Ti2Ni3Cu (P-3m1)

The starting structure is a calculated one from the Alexandria database (agm005875995).

How was it computed?
Structure relaxed by r2SCAN in our DFT code. Also run on that structure: the hybrid HSE06 (our DFT code). Relaxed separately: PBEsol (our DFT code) and the machine-learned potential PET-OMat-S.

Computing times, on virtual CPUs of a shared AMD EPYC server
Method | k-points | One run
r2SCAN (our DFT code) | 10×10×8 | 49 s on 1 CPU
r2SCAN (VASP) | 10×10×8 | not given
PBEsol (our DFT code) | 10×10×8 | 36 s on 1 CPU
TASK (VASP) | 10×10×8 | not given
r2SCAN+rVV10 (our DFT code) | 10×10×8 | 29 s on 1 CPU
HSE06 (our DFT code) | 10×10×8 | 71 s on 8 CPUs
PET-OMat-S | n/a | under 1 s on 1 CPU
One run is the wall time to compute the 6-atom cell from scratch, at fixed geometry with those k-points, plus any analysis of its bands, orbitals and charges, which differs between methods.

The properties listed below are for a state with no moment on Ni. HSE06 tends to make a metal's bands too wide and its moments too large, so a GGA is often nearer to measurement. The density of states is a broadened average over interpolated bands, and can be 20% or more from the value at the Fermi level itself.

Where are the atoms?
The crystal is trigonal (P-3m1). Its primitive cell in JSON:
{"lattice_angstrom": [[4.1451, 0.0, 0.0], [-2.0726, 3.5898, 0.0], [0.0, 0.0, 4.995]], "species": ["Ti", "Ti", "Ni", "Ni", "Ni", "Cu"], "fractional": [[0.3333, 0.6667, 0.2042], [0.6667, 0.3333, 0.7958], [0.0, 0.0, 0.0], [0.3333, 0.6667, 0.714], [0.6667, 0.3333, 0.286], [0.0, 0.0, 0.5]]}

What does the calculation predict?
Property | r2SCAN | HSE06 | PBEsol | PET-OMat-S
Formation energy (eV/atom) | −0.326 | n/a | −0.351 | −0.339
Volume per atom (Å³) | 12.39 | n/a | 12.22 | 12.66
Bulk modulus (GPa) | n/a | n/a | 184 | 165
Density of states at E_F (states/eV per atom) | 0.85 | 0.63 | 0.88 | n/a
Shear modulus (GPa) | n/a | n/a | 44 | 41
Debye temperature from elasticity (K) | n/a | n/a | 353 | 341
Highest phonon at Γ (cm⁻¹) | n/a | n/a | 274 | 276

It has no band gap in r2SCAN, and the states at the Fermi level are mainly Ti d and Ni d. It has none in HSE06 either.

What is known of its stability?
At 0 K, PBEsol finds no imaginary vibration at the zone centre.